Relaxed structures: MnSnO3

In MnSnO3, one Sn atom in 8 was replaced by Ga, Ge or Bi. All runs used one cell of 40 atoms, in which the atoms and the lattice relaxed.

MnSnO3 (R3c), spin-polarized, relaxed in PBEsol:
{"group": "R3c", "cell": {"a": 5.363, "c": 14.071}, "sites": [["Mn", "6a", 0, 0, 0.3636], ["O", "18b", 0.0146, 0.3071, 0.2465], ["Sn", "6a", 0, 0, 0.147]]}

Ga substituting for Sn in MnSnO3 (R3c), 1 in 8, spin-polarized, relaxed in PBEsol:
{"group": "R3", "cell": {"a": 10.633, "c": 14.025}, "sites": [["Ga", "3a", 0, 0, 0.1403], ["Mn", "3a", 0, 0, 0.3447], ["Mn", "3a", 0, 0, 0.8621], ["Mn", "9b", 0.0101, 0.5067, 0.863], ["Mn", "9b", 0.1673, 0.3365, 0.6992], ["O", "9b", 0.0146, 0.8354, 0.5808], ["O", "9b", 0.019, 0.3369, 0.5807], ["O", "9b", 0.0204, 0.6818, 0.0819], ["O", "9b", 0.0227, 0.1776, 0.0829], ["O", "9b", 0.1504, 0.1377, 0.247], ["O", "9b", 0.1548, 0.0073, 0.7477], ["O", "9b", 0.1603, 0.681, 0.5806], ["O", "9b", 0.1666, 0.49, 0.076], ["Sn", "3a", 0, 0, 0.6466], ["Sn", "9b", 0.0017, 0.5, 0.648], ["Sn", "9b", 0.0042, 0.5024, 0.1477]]}

Ge substituting for Sn in MnSnO3 (R3c), 1 in 8, spin-polarized, relaxed in PBEsol:
{"group": "R3", "cell": {"a": 10.666, "c": 13.981}, "sites": [["Ge", "3a", 0, 0, 0.148], ["Mn", "3a", 0, 0, 0.3597], ["Mn", "3a", 0, 0, 0.8633], ["Mn", "9b", 0.0065, 0.5037, 0.8635], ["Mn", "9b", 0.1676, 0.3389, 0.7002], ["O", "9b", 0.0172, 0.8382, 0.5788], ["O", "9b", 0.0201, 0.6782, 0.0779], ["O", "9b", 0.0213, 0.3404, 0.5818], ["O", "9b", 0.0216, 0.1676, 0.0836], ["O", "9b", 0.1494, 0.1376, 0.2419], ["O", "9b", 0.1537, 0.0057, 0.747], ["O", "9b", 0.159, 0.4774, 0.0794], ["O", "9b", 0.1594, 0.6799, 0.5794], ["Sn", "3a", 0, 0, 0.6464], ["Sn", "9b", 0.0002, 0.5009, 0.6466], ["Sn", "9b", 0.0012, 0.5004, 0.1475]]}

Bi substituting for Sn in MnSnO3 (R3c), 1 in 8, spin-polarized, relaxed in PBEsol:
{"group": "R3", "cell": {"a": 10.757, "c": 14.15}, "sites": [["Bi", "3a", 0, 0, 0.1288], ["Mn", "3a", 0, 0, 0.3483], ["Mn", "3a", 0, 0, 0.8624], ["Mn", "9b", 0.0003, 0.5004, 0.8639], ["Mn", "9b", 0.0063, 0.5045, 0.3617], ["O", "9b", 0.0194, 0.2099, 0.0808], ["O", "9b", 0.0197, 0.839, 0.5825], ["O", "9b", 0.0201, 0.3373, 0.5778], ["O", "9b", 0.0209, 0.6849, 0.0843], ["O", "9b", 0.1513, 0.1467, 0.2533], ["O", "9b", 0.1547, 0.0118, 0.7469], ["O", "9b", 0.1593, 0.6785, 0.5829], ["O", "9b", 0.1684, 0.0054, 0.4099], ["Sn", "3a", 0, 0, 0.6472], ["Sn", "9b", 0.0029, 0.5027, 0.1468], ["Sn", "9b", 0.1656, 0.3366, 0.9805]]}
